Hexagonal CoRu2Cu from first principles

This crystal was modelled from CoAg2Cu (P-6m2; itself made from Ag by substitution) by replacing Ag by Ru.

Structure relaxed by PBE in the program VASP. Also run on that structure: r2SCAN (VASP). Relaxed separately: the machine-learned potential PET-OMat-S.

Computing times, on virtual CPUs of a shared server
Method | k-points | One run
PBE (VASP) | 16×16×4 | 3.4 min on 1 CPU
r2SCAN (VASP) | 16×16×4 | 8.2 min on 2 CPUs
PET-OMat-S | n/a | under 1 s on 1 CPU
One run is the wall time to compute the 4-atom cell from scratch, at fixed geometry with those k-points, plus any analysis of its bands, orbitals and charges, which differs between methods.

The density of states is a broadened average over interpolated bands, and can be 20% or more from the value at the Fermi level itself. The Fermi velocity is from interpolated bands, which at times puts it 10 to 20% too low. Bulk CoRu2Cu was computed with parallel spins. At its relaxed geometry under PBE, the lower of two antiparallel starts ends within 15 meV per magnetic atom, so the true order is left open.

The crystal is hexagonal (P-6m2). Its primitive cell in POSCAR format:
CoRu2Cu
1.0
1.3189 -2.2844 0
1.3189 2.2844 0
0 0 8.4857
Co Cu Ru
1 1 2
Direct
0 0 0
0.3333 0.6667 0.5
0.6667 0.3333 0.762
0.6667 0.3333 0.238

Property | Method and value
Formation energy (eV/atom) | PBE gives 0.197, PET-OMat-S gives 0.218
Spin moment per atom (μB) | PBE gives 0.31, r2SCAN gives 0.38
Volume per atom (Å³) | PBE gives 12.78, PET-OMat-S gives 12.71
Bulk modulus (GPa) | PET-OMat-S gives 212
Density of states at E_F (states/eV per atom) | PBE gives 1.00, r2SCAN gives 0.82
Mean Fermi velocity (10⁵ m/s) | PBE gives 3.7, r2SCAN gives 4.5

It has no band gap in PBE, and the states at the Fermi level are mainly Ru d and Co d.

At 0 K, PET-OMat-S finds no imaginary vibration in a supercell of 64 atoms. In PBE it is unstable against its elements.